Relaxed structures: HfZrS2Se2

The S and Se atoms of HfZrS2Se2 were arranged in different patterns on the sites that they share. All patterns used one cell of 12 atoms with 8 of these sites, and the atoms and the lattice relaxed.

HfZrS2Se2 (C2), C2 order with 67% unlike pairs, relaxed in r2SCAN (VASP):
{"group": "C2", "cell": {"a": 8.462, "b": 10.819, "c": 5.941, "beta": 134.55}, "sites": [["Hf", "2a", 0, 0.0034, 0], ["S", "4c", 0.2239, 0.1244, 0.9775], ["Se", "4c", 0.2477, 0.8758, 0.4954], ["Zr", "2b", 0, 0.2461, 0.5]]}

HfZrS2Se2 (C2), C2 order with 67% unlike pairs, relaxed in PBEsol (GPAW):
{"group": "C2", "cell": {"a": 8.193, "b": 10.711, "c": 5.781, "beta": 134.84}, "sites": [["Hf", "2a", 0, 0.0035, 0], ["S", "4c", 0.2402, 0.1248, 0.9927], ["Se", "4c", 0.2489, 0.8755, 0.5123], ["Zr", "2b", 0, 0.2458, 0.5]]}

HfZrS2Se2 (C2), C2 order with 67% unlike pairs, relaxed in PBE (CP2K):
{"group": "C2", "cell": {"a": 8.563, "b": 10.687, "c": 5.999, "beta": 134.4}, "sites": [["Hf", "2a", 0, 0.9969, 0], ["S", "4c", 0.2206, 0.8751, 0.4659], ["Se", "4c", 0.2473, 0.1247, 0.9996], ["Zr", "2b", 0, 0.7536, 0.5]]}

HfZrS2Se2 (P1), P1 order with 67% unlike pairs, relaxed in r2SCAN (VASP):
12
Lattice="4.1866 -5.4071 -0.0009 4.2415 5.4501 -0.0029 0.0069 -0.0014 8.4437" pbc="T T T"
Se 2.068 1.415 -0.002
Zr 6.269 -2.637 2.146
Se 4.212 4.15 2.083
S 4.269 -1.283 2.225
S 2.205 1.397 4.129
Hf 4.182 0.067 4.185
Se 6.286 1.436 4.218
Se 4.188 -1.279 6.306
Zr 6.3 2.791 6.367
S 4.3 4.145 6.445
S 6.422 1.418 8.349
Hf 4.158 -5.362 8.407

HfZrS2Se2 (P1), P1 order with 67% unlike pairs, relaxed in PBEsol (GPAW):
12
Lattice="4.0666 -5.3813 -0.0019 4.0779 5.3915 -0.0007 0.0077 0.001 8.1488" pbc="T T T"
Zr 6.059 -2.64 2.076
S 4.072 -1.291 2.068
Se 4.121 4.097 2.082
Hf 4.034 0.051 4.035
Se 6.146 1.404 4.011
S 2.058 1.386 4.055
S 4.082 4.095 6.143
Se 4.12 -1.289 6.156
Zr 6.068 2.746 6.151
Hf 8.11 0.057 8.108
Se 2.078 1.4 8.087
S 6.134 1.391 8.128

HfZrS2Se2 (P1), P1 order with 67% unlike pairs, relaxed in PBE (CP2K):
12
Lattice="4.2398 -5.3469 -0.001 4.2824 5.3793 -0.005 0.0048 -0.0029 8.5417" pbc="T T T"
Se 4.254 4.093 2.105
Zr 6.338 -2.613 2.17
S 4.323 -1.28 2.265
Hf 4.223 0.059 4.234
S 2.237 1.379 4.165
Se 6.345 1.42 4.26
Se 4.235 -1.271 6.378
Zr 6.362 2.748 6.439
S 4.347 4.081 6.534
S 6.5 1.394 8.433
Hf 8.487 0.074 8.501
Se 2.086 1.402 8.533

HfZrS2Se2 (P1), P1 order with 50% unlike pairs, relaxed in r2SCAN (VASP):
12
Lattice="4.2268 -5.4078 -0.0024 4.2355 5.4148 -0.0025 0.0059 0 8.4502" pbc="T T T"
Hf 4.208 -5.384 0.034
Se 2.087 1.388 0.028
Se 6.354 1.418 0.024
S 4.151 4.117 2.015
Zr 6.367 -2.627 2.147
S 4.347 -1.304 2.243
S 2.261 1.382 4.112
Hf 4.252 0.07 4.187
S 6.234 1.394 4.284
Se 4.223 -1.304 6.289
Zr 6.332 2.727 6.295
Se 4.221 4.135 6.337

HfZrS2Se2 (P1), P1 order with 50% unlike pairs, relaxed in PBEsol (GPAW):
12
Lattice="4.0887 -5.3589 -0.0024 4.0977 5.3663 -0.0018 0.0062 0.0005 8.1715" pbc="T T T"
Hf 4.08 -5.337 0.035
Se 6.088 1.413 0.086
S 4.069 4.071 2.022
Zr 6.15 -2.603 2.08
S 4.133 -1.298 2.097
Hf 4.104 0.071 4.047
S 2.105 1.372 4.04
S 6.096 1.383 4.08
Zr 2.038 -2.664 6.086
Se 4.034 4.098 6.055
Se 4.153 -1.29 6.154
Se 2.102 1.384 8.136

HfZrS2Se2 (P1), P1 order with 50% unlike pairs, relaxed in PBE (CP2K):
12
Lattice="4.2799 -5.344 -0.0018 4.2896 5.3516 -0.0012 0.0078 0.0006 8.5355" pbc="T T T"
Hf 8.543 0.035 0.026
Se 2.104 1.373 0.023
Se 6.435 1.415 0.032
S 4.192 4.064 2.016
Zr 6.45 -2.599 2.169
S 4.418 -1.295 2.282
S 2.314 1.368 4.149
Hf 4.315 0.068 4.236
S 6.304 1.382 4.339
Se 4.277 -1.292 6.357
Zr 6.411 2.7 6.362
Se 4.27 4.084 6.398

HfZrS2Se2 (C2), C2 order with 50% unlike pairs, relaxed in r2SCAN (VASP):
{"group": "C2", "cell": {"a": 8.454, "b": 10.813, "c": 8.465, "beta": 90.09}, "sites": [["Hf", "2a", 0, 0.0045, 0], ["Hf", "2b", 0, 0.5037, 0.5], ["S", "4c", 0.0124, 0.3792, 0.2679], ["S", "4c", 0.2352, 0.6259, 0.5116], ["Se", "4c", 0.0014, 0.8811, 0.2512], ["Se", "4c", 0.2478, 0.1313, 0.9996], ["Zr", "4c", 0.2489, 0.2541, 0.2559]]}

HfZrS2Se2 (C2), C2 order with 50% unlike pairs, relaxed in PBEsol (GPAW):
{"group": "C2", "cell": {"a": 8.172, "b": 10.713, "c": 8.197, "beta": 90.11}, "sites": [["Hf", "2a", 0, 0.003, 0], ["Hf", "2b", 0, 0.5051, 0.5], ["S", "4c", 0.0038, 0.3803, 0.2594], ["S", "4c", 0.2446, 0.6272, 0.5041], ["Se", "4c", 0.008, 0.8793, 0.2599], ["Se", "4c", 0.2439, 0.6308, 0.0078], ["Zr", "4c", 0.2465, 0.2541, 0.2554]]}

HfZrS2Se2 (C2), C2 order with 50% unlike pairs, relaxed in PBE (CP2K):
{"group": "C2", "cell": {"a": 8.538, "b": 10.698, "c": 8.549, "beta": 90.08}, "sites": [["Hf", "2a", 0, 0.0038, 0], ["Hf", "2b", 0, 0.5044, 0.5], ["S", "4c", 0.0133, 0.3795, 0.2694], ["S", "4c", 0.2341, 0.6267, 0.5124], ["Se", "4c", 0.0021, 0.8799, 0.2511], ["Se", "4c", 0.2472, 0.1315, 0.999], ["Zr", "4c", 0.2485, 0.2541, 0.2555]]}
